Relaxed structures: Li2AuCd

In Li2AuCd, one Cd atom in 8 was replaced by Ga, Ag or In. All runs used one cell of 32 atoms, in which the atoms and the lattice relaxed.

Ga substituting for Cd in Li2AuCd (Fm-3m), 1 in 8, relaxed in r2SCAN (VASP):
{"group": "Fm-3m", "cell": {"a": 12.588}, "sites": [["Au", "8c", 0.25, 0.25, 0.25], ["Au", "24e", 0, 0, 0.2491], ["Cd", "4b", 0, 0, 0.5], ["Cd", "24d", 0, 0.25, 0.25], ["Ga", "4a", 0, 0, 0], ["Li", "32f", 0.1222, 0.1222, 0.1222], ["Li", "32f", 0.1251, 0.1251, 0.3749]]}

Ga substituting for Cd in Li2AuCd (Fm-3m), 1 in 8, relaxed in PBEsol (VASP):
{"group": "Fm-3m", "cell": {"a": 12.511}, "sites": [["Au", "8c", 0.25, 0.25, 0.25], ["Au", "24e", 0, 0, 0.2486], ["Cd", "4b", 0, 0, 0.5], ["Cd", "24d", 0, 0.25, 0.25], ["Ga", "4a", 0, 0, 0], ["Li", "32f", 0.123, 0.123, 0.123], ["Li", "32f", 0.125, 0.125, 0.375]]}

Ag substituting for Cd in Li2AuCd (Fm-3m), 1 in 8, relaxed in r2SCAN (VASP):
{"group": "Fm-3m", "cell": {"a": 12.588}, "sites": [["Ag", "4a", 0, 0, 0], ["Au", "8c", 0.25, 0.25, 0.25], ["Au", "24e", 0, 0, 0.2514], ["Cd", "4b", 0, 0, 0.5], ["Cd", "24d", 0, 0.25, 0.25], ["Li", "32f", 0.1219, 0.1219, 0.1219], ["Li", "32f", 0.1258, 0.1258, 0.3742]]}

Ag substituting for Cd in Li2AuCd (Fm-3m), 1 in 8, relaxed in PBEsol (VASP):
{"group": "Fm-3m", "cell": {"a": 12.503}, "sites": [["Ag", "4a", 0, 0, 0], ["Au", "8c", 0.25, 0.25, 0.25], ["Au", "24e", 0, 0, 0.2509], ["Cd", "4b", 0, 0, 0.5], ["Cd", "24d", 0, 0.25, 0.25], ["Li", "32f", 0.1225, 0.1225, 0.1225], ["Li", "32f", 0.1253, 0.1253, 0.3747]]}

In substituting for Cd in Li2AuCd (Fm-3m), 1 in 8, relaxed in r2SCAN (VASP):
{"group": "Fm-3m", "cell": {"a": 12.647}, "sites": [["Au", "8c", 0.25, 0.25, 0.25], ["Au", "24e", 0, 0, 0.2482], ["Cd", "4b", 0, 0, 0.5], ["Cd", "24d", 0, 0.25, 0.25], ["In", "4a", 0, 0, 0], ["Li", "32f", 0.1242, 0.1242, 0.3758], ["Li", "32f", 0.126, 0.126, 0.126]]}

In substituting for Cd in Li2AuCd (Fm-3m), 1 in 8, relaxed in PBEsol (VASP):
{"group": "Fm-3m", "cell": {"a": 12.563}, "sites": [["Au", "8c", 0.25, 0.25, 0.25], ["Au", "24e", 0, 0, 0.248], ["Cd", "4b", 0, 0, 0.5], ["Cd", "24d", 0, 0.25, 0.25], ["In", "4a", 0, 0, 0], ["Li", "32f", 0.1245, 0.1245, 0.3755], ["Li", "32f", 0.1264, 0.1264, 0.1264]]}
